Crystal record: MnFe2CoNi2 (P4/mmm)

The starting structure is that of NiFe (P4/mmm), with 1/3 of the Ni replaced by Co and 1/3 of the Fe replaced by Mn in one ordered arrangement.

How was it computed?
We optimised the atoms and lattice with plane-wave PBEsol in VASP, keeping the symmetry. We then ran r2SCAN (VASP) on the result. For comparison we relaxed it with the machine-learned potential MACE-MPA-0.

Computing times, on virtual CPUs of a shared Intel Xeon server
Method | k-points | One run
PBEsol (VASP) | 15×15×4 | not given
r2SCAN (VASP) | 15×15×4 | not given
MACE-MPA-0 | n/a | under 1 s on 1 CPU
PBEsol+DMFT (w2dynamics) | 14×14×4 | 9.1 min on 16 CPUs
One run is the wall time to compute the 6-atom cell from scratch, at fixed geometry with those k-points, plus any analysis of its bands, orbitals and charges, which differs between methods. DMFT's k-points and times are for primitive cells, which can have fewer atoms, and one run covers its bands and all the iterations of its loop.

The formation energy's elemental references include antiferromagnetic fcc Mn. Bulk MnFe2CoNi2 was computed with parallel spins. At its relaxed geometry under PBEsol, the lower of two antiparallel starts ends within 15 meV per magnetic atom, so the true order is left open.

Where are the atoms?
data_MnFe2CoNi2
_symmetry_space_group_name_H-M 'P4/mmm'
_symmetry_Int_Tables_number 123
_cell_length_a 2.438
_cell_length_b 2.438
_cell_length_c 10.615
_cell_angle_alpha 90
_cell_angle_beta 90
_cell_angle_gamma 90
loop_
_atom_site_label
_atom_site_fract_x
_atom_site_fract_y
_atom_site_fract_z
Mn1 0 0 0
Fe1 0 0 0.3351
Co1 0.5 0.5 0.5
Ni1 0.5 0.5 0.1642

What does the calculation predict?
Property | Method and value
Formation energy (eV/atom) | PBEsol gives 0.025, MACE-MPA-0 gives −0.011
Spin moment per atom (μB) | PBEsol gives 1.23, r2SCAN gives 1.95
Volume per atom (Å³) | PBEsol gives 10.51, MACE-MPA-0 gives 11.60
Bulk modulus (GPa) | PBEsol gives 182, MACE-MPA-0 gives 117

It has no band gap in PBEsol, and the states at the Fermi level are mainly Fe d, Mn d and Ni d. In Quantum ESPRESSO, PBEsol gives a spin moment per atom of 1.33 μB. Dynamical mean-field theory (PBEsol+DMFT in w2dynamics; U = 7.3 eV and J = 0.88 eV on Co d; U = 6.6 eV and J = 0.82 eV on Fe d; U = 6 eV and J = 0.76 eV on Mn d; U = 8.5 eV and J = 0.93 eV on Ni d) describes the paramagnet at 600 K. Such results depend on U and J. The paramagnet is a bad metal, in which d electrons of Mn scatter too strongly to form quasiparticles, so it has no mass enhancement. It has unscreened d moments of up to 2.1 μB.

What is known of its stability?
At 0 K, PBEsol finds no imaginary vibration at the zone centre. In PBEsol it is unstable against its elements.